Crystal record: V4Co7Ge6 (Im-3m)

This crystal was modelled from Ti4Co7Ge6 (Im-3m) by replacing Ti by V.

We optimised the atoms and lattice with plane-wave LDA, keeping the symmetry. For comparison we relaxed it with the machine-learned potential MACE-MPA-0 and r2SCAN.

Computing times, on virtual CPUs of a shared Intel Xeon (Granite Rapids) server
Method | k-points | One run
LDA | 6×6×6 | 2.1 min on 2 CPUs
r2SCAN | 6×6×6 | 2.1 min on 4 CPUs
MACE-MPA-0 | n/a | under 1 s on 1 CPU
One run is the wall time to compute the 17-atom cell from scratch, at fixed geometry with those k-points, plus any analysis of its bands, orbitals and charges, which differs between methods.

The density of states is a broadened average over interpolated bands, and can be 20% or more from the value at the Fermi level itself. Bulk V4Co7Ge6 was computed with parallel spins. At its relaxed geometry under LDA, the lower of two antiparallel starts ends about 20 meV per magnetic atom higher, and no other order was tried.

The crystal is cubic (Im-3m). Its primitive cell in extended XYZ format, in Å:
17
Lattice="-3.7003 3.7003 3.7003 3.7003 -3.7003 3.7003 3.7003 3.7003 -3.7003" pbc="T T T"
V -1.85 1.85 1.85
V 1.85 1.85 -1.85
V 1.85 -1.85 1.85
V 1.85 1.85 1.85
Co 0 0 0
Co 3.7 1.85 0
Co 0 1.85 3.7
Co 0 3.7 1.85
Co 3.7 0 1.85
Co 1.85 0 3.7
Co 1.85 3.7 0
Ge 0 2.29 0
Ge 0 5.11 0
Ge 0 0 2.29
Ge 0 0 5.11
Ge 2.29 0 0
Ge 5.11 0 0

At 0 K, LDA finds no imaginary vibration at the zone centre.

Property | Method and value
Formation energy (eV/atom) | LDA gives −0.295, MACE-MPA-0 gives −0.208
Spin moment per atom (μB) | LDA gives 0.29, r2SCAN gives 0.66
Volume per atom (Å³) | LDA gives 11.92, MACE-MPA-0 gives 12.81
Bulk modulus (GPa) | MACE-MPA-0 gives 170
Density of states within 0.4 eV of E_F (states/eV per atom) | LDA gives 1.07, r2SCAN gives 0.63
Highest phonon at Γ (cm⁻¹) | LDA gives 352, MACE-MPA-0 gives 289

It has no band gap in LDA, and the states at the Fermi level are mainly V d and Co d.